Relaxed structures: GeSi7

In GeSi7, every Ge atom was replaced by C or Sn. Each began in the structure of GeSi7, and the atoms and the lattice relaxed within its symmetry.

GeSi7 (Pmm2), relaxed in r2SCAN (VASP):
{"group": "Pmm2", "cell": {"a": 3.866, "b": 7.729, "c": 5.462}, "sites": [["Ge", "1a", 0, 0, 0.5003], ["Si", "1b", 0, 0.5, 0.4997], ["Si", "1c", 0.5, 0, 0.7573], ["Si", "1d", 0.5, 0.5, 0.7478], ["Si", "2g", 0, 0.2536, 0.2474], ["Si", "2h", 0.5, 0.2519, 0]]}

GeSi7 (Pmm2), relaxed in LDA (GPAW):
{"group": "Pmm2", "cell": {"a": 3.844, "b": 7.683, "c": 5.428}, "sites": [["Ge", "1a", 0, 0, 0.5003], ["Si", "1b", 0, 0.5, 0.4998], ["Si", "1c", 0.5, 0, 0.7576], ["Si", "1d", 0.5, 0.5, 0.7477], ["Si", "2g", 0, 0.2538, 0.2473], ["Si", "2h", 0.5, 0.252, 0]]}

GeSi7 (Pmm2), relaxed in rSCAN (VASP):
{"group": "Pmm2", "cell": {"a": 3.865, "b": 7.727, "c": 5.461}, "sites": [["Ge", "1a", 0, 0, 0.5003], ["Si", "1b", 0, 0.5, 0.4997], ["Si", "1c", 0.5, 0, 0.7582], ["Si", "1d", 0.5, 0.5, 0.7475], ["Si", "2g", 0, 0.2541, 0.2471], ["Si", "2h", 0.5, 0.2521, 0]]}

GeSi7 (Pmm2), relaxed in HSE06 (VASP):
{"group": "Pmm2", "cell": {"a": 3.861, "b": 7.721, "c": 5.461}, "sites": [["Ge", "1a", 0, 0, 0.5003], ["Si", "1b", 0, 0.5, 0.4997], ["Si", "1c", 0.5, 0, 0.7577], ["Si", "1d", 0.5, 0.5, 0.7476], ["Si", "2g", 0, 0.2538, 0.2474], ["Si", "2h", 0.5, 0.2521, 0]]}

CSi7 (Pmm2), relaxed in LDA (GPAW):
{"group": "Pmm2", "cell": {"a": 3.599, "b": 7.309, "c": 5.132}, "sites": [["C", "1a", 0, 0, 0.4942], ["Si", "1b", 0, 0.5, 0.4977], ["Si", "1c", 0.5, 0, 0.6839], ["Si", "1d", 0.5, 0.5, 0.7779], ["Si", "2g", 0, 0.213, 0.2759], ["Si", "2h", 0.5, 0.2275, 0.9973]]}

CSi7 (Pmm2), relaxed in rSCAN (VASP):
{"group": "Pmm2", "cell": {"a": 3.631, "b": 7.344, "c": 5.165}, "sites": [["C", "1a", 0, 0, 0.4921], ["Si", "1b", 0, 0.5, 0.4998], ["Si", "1c", 0.5, 0, 0.6889], ["Si", "1d", 0.5, 0.5, 0.7744], ["Si", "2g", 0, 0.2139, 0.274], ["Si", "2h", 0.5, 0.2297, 0.9984]]}

CSi7 (Pmm2), relaxed in HSE06 (VASP):
{"group": "Pmm2", "cell": {"a": 3.633, "b": 7.329, "c": 5.169}, "sites": [["C", "1a", 0, 0, 0.4914], ["Si", "1b", 0, 0.5, 0.5019], ["Si", "1c", 0.5, 0, 0.6893], ["Si", "1d", 0.5, 0.5, 0.773], ["Si", "2g", 0, 0.214, 0.273], ["Si", "2h", 0.5, 0.2299, 0.9993]]}

SnSi7 (Pmm2), relaxed in LDA (GPAW):
{"group": "Pmm2", "cell": {"a": 3.91, "b": 7.826, "c": 5.537}, "sites": [["Si", "1b", 0, 0.5, 0.4991], ["Si", "1c", 0.5, 0, 0.7862], ["Si", "1d", 0.5, 0.5, 0.7394], ["Si", "2g", 0, 0.2672, 0.238], ["Si", "2h", 0.5, 0.2598, 0.9998], ["Sn", "1a", 0, 0, 0.4996]]}

SnSi7 (Pmm2), relaxed in rSCAN (VASP):
{"group": "Pmm2", "cell": {"a": 3.936, "b": 7.886, "c": 5.583}, "sites": [["Si", "1b", 0, 0.5, 0.4984], ["Si", "1c", 0.5, 0, 0.7882], ["Si", "1d", 0.5, 0.5, 0.739], ["Si", "2g", 0, 0.2681, 0.2375], ["Si", "2h", 0.5, 0.2601, 0.9998], ["Sn", "1a", 0, 0, 0.5]]}

SnSi7 (Pmm2), relaxed in HSE06 (VASP):
{"group": "Pmm2", "cell": {"a": 3.93, "b": 7.872, "c": 5.577}, "sites": [["Si", "1b", 0, 0.5, 0.4985], ["Si", "1c", 0.5, 0, 0.7867], ["Si", "1d", 0.5, 0.5, 0.7393], ["Si", "2g", 0, 0.2674, 0.238], ["Si", "2h", 0.5, 0.2599, 0.9998], ["Sn", "1a", 0, 0, 0.5]]}

SnSi7 (Pmm2), held on the lattice of GeSi7, relaxed in r2SCAN (VASP):
{"group": "Pmm2", "cell": {"a": 3.866, "b": 7.729, "c": 5.462}, "sites": [["Si", "1b", 0, 0.5, 0.4999], ["Si", "1c", 0.5, 0, 0.7882], ["Si", "1d", 0.5, 0.5, 0.7388], ["Si", "2g", 0, 0.268, 0.2372], ["Si", "2h", 0.5, 0.2603, 0.9998], ["Sn", "1a", 0, 0, 0.499]]}

SnSi7 (Pmm2), held on the lattice of GeSi7, relaxed in LDA (GPAW):
{"group": "Pmm2", "cell": {"a": 3.844, "b": 7.683, "c": 5.428}, "sites": [["Si", "1b", 0, 0.5, 0.5003], ["Si", "1c", 0.5, 0, 0.7875], ["Si", "1d", 0.5, 0.5, 0.739], ["Si", "2g", 0, 0.2676, 0.2375], ["Si", "2h", 0.5, 0.2603, 0.9998], ["Sn", "1a", 0, 0, 0.4987]]}

SnSi7 (Pmm2), held on the lattice of GeSi7, relaxed in rSCAN (VASP):
{"group": "Pmm2", "cell": {"a": 3.865, "b": 7.727, "c": 5.461}, "sites": [["Si", "1b", 0, 0.5, 0.4998], ["Si", "1c", 0.5, 0, 0.7896], ["Si", "1d", 0.5, 0.5, 0.7385], ["Si", "2g", 0, 0.2687, 0.2368], ["Si", "2h", 0.5, 0.2606, 0.9998], ["Sn", "1a", 0, 0, 0.499]]}

SnSi7 (Pmm2), held on the lattice of GeSi7, relaxed in HSE06 (VASP):
{"group": "Pmm2", "cell": {"a": 3.861, "b": 7.721, "c": 5.461}, "sites": [["Si", "1b", 0, 0.5, 0.4998], ["Si", "1c", 0.5, 0, 0.7879], ["Si", "1d", 0.5, 0.5, 0.7388], ["Si", "2g", 0, 0.2679, 0.2374], ["Si", "2h", 0.5, 0.2604, 0.9998], ["Sn", "1a", 0, 0, 0.4991]]}
